Relaxed structures: Zr2Ti3N5

Biaxial strain was applied to Zr2Ti3N5 in the (0001) plane. Positive strain is tensile. Indices refer to the conventional cell of the ordered crystal (R-3m). On the cubic axes of the simpler crystal in which Ti and Zr aren't told apart, (0001) is of the type {111}. The atoms and the rest of the lattice relaxed, so that the only stress is the imposed one.

Zr2Ti3N5 (R-3m), relaxed in PBEsol (VASP):
{"group": "R-3m", "cell": {"a": 3.082, "c": 37.628}, "sites": [["N", "3b", 0, 0, 0.5], ["N", "6c", 0, 0, 0.1039], ["N", "6c", 0, 0, 0.302], ["Ti", "3a", 0, 0, 0], ["Ti", "6c", 0, 0, 0.198], ["Zr", "6c", 0, 0, 0.4009]]}

Zr2Ti3N5 (R-3m), -3% biaxial strain in the (0001) plane, relaxed in PBEsol (VASP):
{"group": "R-3m", "cell": {"a": 2.989, "c": 38.583}, "sites": [["N", "3b", 0, 0, 0.5], ["N", "6c", 0, 0, 0.1045], ["N", "6c", 0, 0, 0.3025], ["Ti", "3a", 0, 0, 0], ["Ti", "6c", 0, 0, 0.1982], ["Zr", "6c", 0, 0, 0.401]]}

Zr2Ti3N5 (R-3m), -1.5% biaxial strain in the (0001) plane, relaxed in PBEsol (VASP):
{"group": "R-3m", "cell": {"a": 3.035, "c": 38.103}, "sites": [["N", "3b", 0, 0, 0.5], ["N", "6c", 0, 0, 0.1042], ["N", "6c", 0, 0, 0.3022], ["Ti", "3a", 0, 0, 0], ["Ti", "6c", 0, 0, 0.1982], ["Zr", "6c", 0, 0, 0.401]]}

Zr2Ti3N5 (R-3m), +1.5% biaxial strain in the (0001) plane, relaxed in PBEsol (VASP):
{"group": "R-3m", "cell": {"a": 3.128, "c": 37.179}, "sites": [["N", "3b", 0, 0, 0.5], ["N", "6c", 0, 0, 0.1035], ["N", "6c", 0, 0, 0.3017], ["Ti", "3a", 0, 0, 0], ["Ti", "6c", 0, 0, 0.1978], ["Zr", "6c", 0, 0, 0.4008]]}

Zr2Ti3N5 (R-3m), +3% biaxial strain in the (0001) plane, relaxed in PBEsol (VASP):
{"group": "R-3m", "cell": {"a": 3.174, "c": 36.749}, "sites": [["N", "3b", 0, 0, 0.5], ["N", "6c", 0, 0, 0.1032], ["N", "6c", 0, 0, 0.3015], ["Ti", "3a", 0, 0, 0], ["Ti", "6c", 0, 0, 0.1976], ["Zr", "6c", 0, 0, 0.4007]]}

Zr2Ti3N5 (R-3m), +3% biaxial strain in the (0001) plane, other dimensions held, relaxed in PBEsol (VASP):
{"group": "R-3m", "cell": {"a": 3.174, "c": 37.628}, "sites": [["N", "3b", 0, 0, 0.5], ["N", "6c", 0, 0, 0.1032], ["N", "6c", 0, 0, 0.3015], ["Ti", "3a", 0, 0, 0], ["Ti", "6c", 0, 0, 0.1977], ["Zr", "6c", 0, 0, 0.4007]]}
